Relaxed structures: In2GaSb3

One point defect at a time was put into In2GaSb3: In vacancy (site 3 of 4); Sb vacancy (site 3 of 6); In-on-Sb antisite (site 4 of 6). The perfect cell has 36 atoms. Its lattice was held, and the atoms relaxed.

In2GaSb3 (P3m1), relaxed in r2SCAN:
{"group": "P3m1", "cell": {"a": 4.524, "c": 22.432}, "sites": [["Ga", "1c", "2/3", "1/3", 0.3401], ["Ga", "1c", "2/3", "1/3", 0.6682], ["In", "1b", "1/3", "2/3", 0.1753], ["In", "1b", "1/3", "2/3", 0.5035], ["In", "1b", "1/3", "2/3", 0.8317], ["In", "1c", "2/3", "1/3", 0.0035], ["Sb", "1b", "1/3", "2/3", 0.049], ["Sb", "1b", "1/3", "2/3", 0.3767], ["Sb", "1b", "1/3", "2/3", 0.7048], ["Sb", "1c", "2/3", "1/3", 0.2209], ["Sb", "1c", "2/3", "1/3", 0.5491], ["Sb", "1c", "2/3", "1/3", 0.8773]]}

In2GaSb3 (P3m1), relaxed in PBEsol:
{"group": "P3m1", "cell": {"a": 4.502, "c": 22.286}, "sites": [["Ga", "1c", "2/3", "1/3", 0.3313], ["Ga", "1c", "2/3", "1/3", 0.6593], ["In", "1b", "1/3", "2/3", 0.1687], ["In", "1b", "1/3", "2/3", 0.4967], ["In", "1b", "1/3", "2/3", 0.8245], ["In", "1c", "2/3", "1/3", 0.9966], ["Sb", "1b", "1/3", "2/3", 0.2956], ["Sb", "1b", "1/3", "2/3", 0.6236], ["Sb", "1b", "1/3", "2/3", 0.951], ["Sb", "1c", "2/3", "1/3", 0.1229], ["Sb", "1c", "2/3", "1/3", 0.4508], ["Sb", "1c", "2/3", "1/3", 0.7789]]}

In2GaSb3 (P3m1), relaxed in r2SCAN+rVV10:
{"group": "P3m1", "cell": {"a": 4.498, "c": 22.332}, "sites": [["Ga", "1c", "2/3", "1/3", 0.3317], ["Ga", "1c", "2/3", "1/3", 0.6598], ["In", "1b", "1/3", "2/3", 0.1685], ["In", "1b", "1/3", "2/3", 0.4967], ["In", "1b", "1/3", "2/3", 0.8247], ["In", "1c", "2/3", "1/3", 0.9966], ["Sb", "1b", "1/3", "2/3", 0.2952], ["Sb", "1b", "1/3", "2/3", 0.6233], ["Sb", "1b", "1/3", "2/3", 0.9509], ["Sb", "1c", "2/3", "1/3", 0.1227], ["Sb", "1c", "2/3", "1/3", 0.4508], ["Sb", "1c", "2/3", "1/3", 0.779]]}

A neutral In vacancy (site 3 of 4) in In2GaSb3 (P3m1), 36-atom cell, relaxed in r2SCAN:
{"group": "P31m", "cell": {"a": 7.835, "c": 22.432}, "sites": [["Ga", "3c", 0, 0.6716, 0.3384], ["Ga", "3c", 0, 0.6753, 0.6548], ["In", "1a", 0, 0, 0.1682], ["In", "1a", 0, 0, 0.8244], ["In", "2b", "1/3", "2/3", 0.1728], ["In", "2b", "1/3", "2/3", 0.4914], ["In", "2b", "1/3", "2/3", 0.8217], ["In", "3c", 0, 0.6647, 0.9969], ["Sb", "1a", 0, 0, 0.295], ["Sb", "1a", 0, 0, 0.6097], ["Sb", "1a", 0, 0, 0.9518], ["Sb", "2b", "1/3", "2/3", 0.3005], ["Sb", "2b", "1/3", "2/3", 0.6204], ["Sb", "2b", "1/3", "2/3", 0.9495], ["Sb", "3c", 0, 0.6639, 0.1241], ["Sb", "3c", 0, 0.6691, 0.776], ["Sb", "3c", 0, 0.7155, 0.4571]]}

A neutral In vacancy (site 3 of 4) in In2GaSb3 (P3m1), 36-atom cell, relaxed in PBEsol:
{"group": "P31m", "cell": {"a": 7.798, "c": 22.286}, "sites": [["Ga", "3c", 0, 0.3228, 0.3474], ["Ga", "3c", 0, 0.3263, 0.6597], ["In", "1a", 0, 0, 0.1754], ["In", "1a", 0, 0, 0.8318], ["In", "2b", "1/3", "2/3", 0.1797], ["In", "2b", "1/3", "2/3", 0.5098], ["In", "2b", "1/3", "2/3", 0.8251], ["In", "3c", 0, 0.3365, 0.0031], ["Sb", "1a", 0, 0, 0.0476], ["Sb", "1a", 0, 0, 0.3957], ["Sb", "1a", 0, 0, 0.7048], ["Sb", "2b", "1/3", "2/3", 0.0513], ["Sb", "2b", "1/3", "2/3", 0.3805], ["Sb", "2b", "1/3", "2/3", 0.697], ["Sb", "3c", 0, 0.2734, 0.5404], ["Sb", "3c", 0, 0.3295, 0.2256], ["Sb", "3c", 0, 0.3375, 0.8753]]}

A neutral In vacancy (site 3 of 4) in In2GaSb3 (P3m1), 36-atom cell, relaxed in r2SCAN+rVV10:
{"group": "P31m", "cell": {"a": 7.791, "c": 22.332}, "sites": [["Ga", "3c", 0, 0.3241, 0.3458], ["Ga", "3c", 0, 0.3275, 0.661], ["In", "1a", 0, 0, 0.1753], ["In", "1a", 0, 0, 0.832], ["In", "2b", "1/3", "2/3", 0.1787], ["In", "2b", "1/3", "2/3", 0.509], ["In", "2b", "1/3", "2/3", 0.8264], ["In", "3c", 0, 0.3359, 0.003], ["Sb", "1a", 0, 0, 0.048], ["Sb", "1a", 0, 0, 0.392], ["Sb", "1a", 0, 0, 0.7052], ["Sb", "2b", "1/3", "2/3", 0.0509], ["Sb", "2b", "1/3", "2/3", 0.3799], ["Sb", "2b", "1/3", "2/3", 0.6986], ["Sb", "3c", 0, 0.28, 0.5421], ["Sb", "3c", 0, 0.3303, 0.2246], ["Sb", "3c", 0, 0.3368, 0.8758]]}

A neutral Sb vacancy (site 3 of 6) in In2GaSb3 (P3m1), 36-atom cell, relaxed in r2SCAN:
{"group": "P31m", "cell": {"a": 7.835, "c": 22.432}, "sites": [["Ga", "3c", 0, 0.6583, 0.6503], ["Ga", "3c", 0, 0.6731, 0.3348], ["In", "1a", 0, 0, 0.1643], ["In", "1a", 0, 0, 0.6277], ["In", "1a", 0, 0, 0.8206], ["In", "2b", "1/3", "2/3", 0.1696], ["In", "2b", "1/3", "2/3", 0.4846], ["In", "2b", "1/3", "2/3", 0.8187], ["In", "3c", 0, 0.6646, 0.9935], ["Sb", "1a", 0, 0, 0.2903], ["Sb", "1a", 0, 0, 0.9476], ["Sb", "2b", "1/3", "2/3", 0.2969], ["Sb", "2b", "1/3", "2/3", 0.6138], ["Sb", "2b", "1/3", "2/3", 0.9458], ["Sb", "3c", 0, 0.6634, 0.1201], ["Sb", "3c", 0, 0.6672, 0.7708], ["Sb", "3c", 0, 0.7153, 0.4529]]}

A neutral Sb vacancy (site 3 of 6) in In2GaSb3 (P3m1), 36-atom cell, relaxed in PBEsol:
{"group": "P31m", "cell": {"a": 7.798, "c": 22.286}, "sites": [["Ga", "3c", 0, 0.3243, 0.6639], ["Ga", "3c", 0, 0.3411, 0.3513], ["In", "1a", 0, 0, 0.179], ["In", "1a", 0, 0, 0.3759], ["In", "1a", 0, 0, 0.8365], ["In", "2b", "1/3", "2/3", 0.1824], ["In", "2b", "1/3", "2/3", 0.5168], ["In", "2b", "1/3", "2/3", 0.8287], ["In", "3c", 0, 0.3366, 0.0063], ["Sb", "1a", 0, 0, 0.0516], ["Sb", "1a", 0, 0, 0.7102], ["Sb", "2b", "1/3", "2/3", 0.0548], ["Sb", "2b", "1/3", "2/3", 0.3874], ["Sb", "2b", "1/3", "2/3", 0.701], ["Sb", "3c", 0, 0.2746, 0.5451], ["Sb", "3c", 0, 0.3314, 0.2303], ["Sb", "3c", 0, 0.3383, 0.8793]]}

A neutral Sb vacancy (site 3 of 6) in In2GaSb3 (P3m1), 36-atom cell, relaxed in r2SCAN+rVV10:
{"group": "P31m", "cell": {"a": 7.791, "c": 22.332}, "sites": [["Ga", "3c", 0, 0.3255, 0.6644], ["Ga", "3c", 0, 0.3407, 0.3506], ["In", "1a", 0, 0, 0.1791], ["In", "1a", 0, 0, 0.3752], ["In", "1a", 0, 0, 0.836], ["In", "2b", "1/3", "2/3", 0.182], ["In", "2b", "1/3", "2/3", 0.5156], ["In", "2b", "1/3", "2/3", 0.8293], ["In", "3c", 0, 0.3362, 0.0064], ["Sb", "1a", 0, 0, 0.0521], ["Sb", "1a", 0, 0, 0.7099], ["Sb", "2b", "1/3", "2/3", 0.0548], ["Sb", "2b", "1/3", "2/3", 0.3865], ["Sb", "2b", "1/3", "2/3", 0.7019], ["Sb", "3c", 0, 0.2799, 0.546], ["Sb", "3c", 0, 0.3318, 0.23], ["Sb", "3c", 0, 0.3376, 0.8797]]}

A neutral In-on-Sb antisite (site 4 of 6) in In2GaSb3 (P3m1), 36-atom cell, relaxed in r2SCAN:
{"group": "P31m", "cell": {"a": 7.835, "c": 22.432}, "sites": [["Ga", "1a", 0, 0, 0.3303], ["Ga", "1a", 0, 0, 0.6601], ["Ga", "2b", "1/3", "2/3", 0.3312], ["Ga", "2b", "1/3", "2/3", 0.6615], ["In", "1a", 0, 0, 0.4449], ["In", "1a", 0, 0, 0.9984], ["In", "2b", "1/3", "2/3", 0.9954], ["In", "3c", 0, 0.3247, 0.4984], ["In", "3c", 0, 0.3322, 0.8252], ["In", "3c", 0, 0.337, 0.1676], ["Sb", "1a", 0, 0, 0.124], ["Sb", "1a", 0, 0, 0.7792], ["Sb", "2b", "1/3", "2/3", 0.1208], ["Sb", "2b", "1/3", "2/3", 0.451], ["Sb", "2b", "1/3", "2/3", 0.7805], ["Sb", "3c", 0, 0.3314, 0.951], ["Sb", "3c", 0, 0.3348, 0.2937], ["Sb", "3c", 0, 0.3354, 0.6248]]}

A neutral In-on-Sb antisite (site 4 of 6) in In2GaSb3 (P3m1), 36-atom cell, relaxed in PBEsol:
{"group": "P31m", "cell": {"a": 7.798, "c": 22.286}, "sites": [["Ga", "1a", 0, 0, 0.3403], ["Ga", "1a", 0, 0, 0.6703], ["Ga", "2b", "1/3", "2/3", 0.3388], ["Ga", "2b", "1/3", "2/3", 0.6687], ["In", "1a", 0, 0, 0.0011], ["In", "1a", 0, 0, 0.5554], ["In", "2b", "1/3", "2/3", 0.0048], ["In", "3c", 0, 0.6625, 0.8323], ["In", "3c", 0, 0.668, 0.1748], ["In", "3c", 0, 0.6761, 0.5017], ["Sb", "1a", 0, 0, 0.2209], ["Sb", "1a", 0, 0, 0.8753], ["Sb", "2b", "1/3", "2/3", 0.2195], ["Sb", "2b", "1/3", "2/3", 0.5487], ["Sb", "2b", "1/3", "2/3", 0.8793], ["Sb", "3c", 0, 0.6647, 0.3753], ["Sb", "3c", 0, 0.6651, 0.7061], ["Sb", "3c", 0, 0.669, 0.0489]]}

A neutral In-on-Sb antisite (site 4 of 6) in In2GaSb3 (P3m1), 36-atom cell, relaxed in r2SCAN+rVV10:
{"group": "P31m", "cell": {"a": 7.791, "c": 22.332}, "sites": [["Ga", "1a", 0, 0, 0.34], ["Ga", "1a", 0, 0, 0.67], ["Ga", "2b", "1/3", "2/3", 0.3386], ["Ga", "2b", "1/3", "2/3", 0.6687], ["In", "1a", 0, 0, 0.0012], ["In", "1a", 0, 0, 0.5555], ["In", "2b", "1/3", "2/3", 0.0047], ["In", "3c", 0, 0.6626, 0.8322], ["In", "3c", 0, 0.668, 0.1748], ["In", "3c", 0, 0.6762, 0.5015], ["Sb", "1a", 0, 0, 0.221], ["Sb", "1a", 0, 0, 0.8757], ["Sb", "2b", "1/3", "2/3", 0.2197], ["Sb", "2b", "1/3", "2/3", 0.5489], ["Sb", "2b", "1/3", "2/3", 0.8794], ["Sb", "3c", 0, 0.6646, 0.3752], ["Sb", "3c", 0, 0.665, 0.7062], ["Sb", "3c", 0, 0.6689, 0.0491]]}
